Relaxed structures: Ba2SnTiO6

A uniaxial stress strained Ba2SnTiO6 along [010]. Positive strain is tensile. Indices refer to the conventional cell of the ordered crystal (Amm2). On the cubic axes of the simpler crystal in which Ti and Sn aren't told apart, [010] is of the type <110>. The atoms and the rest of the lattice relaxed, so that the only stress is the imposed one.

Ba2SnTiO6 (Amm2), -1.5% uniaxial strain along [010], relaxed in PBEsol (VASP):
{"group": "Amm2", "cell": {"a": 8.097, "b": 5.703, "c": 5.823}, "sites": [["Ba", "4c", 0.256, 0, 0.0016], ["O", "4c", 0.2591, 0, 0.4894], ["O", "4d", 0, 0.2496, 0.7455], ["O", "4e", 0.5, 0.2438, 0.7342], ["Sn", "2a", 0, 0, 0.4957], ["Ti", "2b", 0.5, 0, 0.5225]]}

Ba2SnTiO6 (Amm2), +1.5% uniaxial strain along [010], relaxed in PBEsol (VASP):
{"group": "Amm2", "cell": {"a": 8.024, "b": 5.877, "c": 5.811}, "sites": [["Ba", "4c", 0.2555, 0, 0.0026], ["O", "4c", 0.2589, 0, 0.487], ["O", "4d", 0, 0.249, 0.7457], ["O", "4e", 0.5, 0.2395, 0.7334], ["Sn", "2a", 0, 0, 0.4958], ["Ti", "2b", 0.5, 0, 0.5265]]}

Ba2SnTiO6 (Amm2), +3% uniaxial strain along [010], relaxed in PBEsol (VASP):
{"group": "Amm2", "cell": {"a": 7.989, "b": 5.964, "c": 5.809}, "sites": [["Ba", "4c", 0.2552, 0, 0.0031], ["O", "4c", 0.2588, 0, 0.4855], ["O", "4d", 0, 0.2487, 0.7459], ["O", "4e", 0.5, 0.237, 0.7331], ["Sn", "2a", 0, 0, 0.496], ["Ti", "2b", 0.5, 0, 0.5286]]}

Ba2SnTiO6 (Amm2), +3% uniaxial strain along [010], other dimensions held, relaxed in PBEsol (VASP):
{"group": "Amm2", "cell": {"a": 8.06, "b": 5.964, "c": 5.815}, "sites": [["Ba", "4c", 0.2552, 0, 0.0032], ["O", "4c", 0.2588, 0, 0.4863], ["O", "4d", 0, 0.2489, 0.7458], ["O", "4e", 0.5, 0.237, 0.7323], ["Sn", "2a", 0, 0, 0.496], ["Ti", "2b", 0.5, 0, 0.5285]]}
